Lu4ZrTi3O14 (R-3m)

Lu4ZrTi3O14 was derived from Lu2Ti2O7 (Fd-3m) by replacing 25% of the Ti by Zr in an ordered pattern.

Method
The geometry is from r2SCAN (VASP, 520 eV cutoff) under symmetry constraints. Single-point runs followed with the hybrid HSE06 (VASP). Values from PBEsol (GPAW) follow a separate relaxation.

Computing times, on virtual CPUs of a shared Intel Xeon server
Method | k-points | One run
r2SCAN (VASP) | 4×4×4 | not given
PBEsol (GPAW) | 4×4×4 | 5.4 min on 8 CPUs
OFR2 (VASP) | 4×4×4 | not given
HSE06 (VASP) | 2×2×2 | not given
One run is the wall time to compute the 22-atom cell from scratch, at fixed geometry with those k-points, plus any analysis of its bands, orbitals and charges, which differs between methods.

A machine-learned potential finds that this structure, once disturbed, distorts and gains at least 11 meV per atom. Optical values are for the mean permittivity over polarisations, from direct transitions, broadened by 0.1 eV or more, and lack excitons, local fields and phonons. They have a k-mesh of their own (6×6×6), which can leave them a few per cent off. For HSE06 they come from the transitions of r2SCAN, all moved by the difference between the direct gaps, which can jump by a few tenths of an eV where that gap changes its k-point or its bands. The onset of absorption is not the band gap. In tests on known crystals, it was typically 23% too low in PBEsol and 8% too low in r2SCAN, but 9% too high with the hybrid HSE06. In tests on transparent crystals, the index at 589 nm was typically 11% too high in PBEsol and 6% too high in r2SCAN, and 3 or 4% off with the hybrid HSE06.

Structure
data_Lu4ZrTi3O14
_symmetry_space_group_name_H-M 'R-3m'
_symmetry_Int_Tables_number 166
_cell_length_a 7.15
_cell_length_b 7.15
_cell_length_c 17.577
_cell_angle_alpha 90
_cell_angle_beta 90
_cell_angle_gamma 120
loop_
_atom_site_label
_atom_site_fract_x
_atom_site_fract_y
_atom_site_fract_z
O1 0 0 0.123
O2 0.0363 0.5182 0.1115
O3 0.3931 0.1966 0.0216
Zr1 0 0 0.5
Ti1 0 0.5 0
Lu1 0 0 0
Lu2 0 0.5 0.5

Stability
At 0 K, the machine-learned potential MACE-MPA-0 finds it unstable, with imaginary vibration at the zone centre (down to 89i cm⁻¹).

Properties
Band gap (eV): r2SCAN gives 3.09, HSE06 gives 4.29, PBEsol gives 2.53
Formation energy (eV/atom): r2SCAN gives −3.674, PBEsol gives −3.381
Volume per atom (Å³): r2SCAN gives 11.79, PBEsol gives 11.62
Onset of strong absorption (10 per μm), in eV: r2SCAN gives 3.59, HSE06 gives 4.72, PBEsol gives 3.16
Reflectance at 589 nm (%): r2SCAN gives 16.7, HSE06 gives 14.1, PBEsol gives 18.7

In r2SCAN the gap is indirect; the valence edge is mainly O p; the conduction edge is mainly Ti d.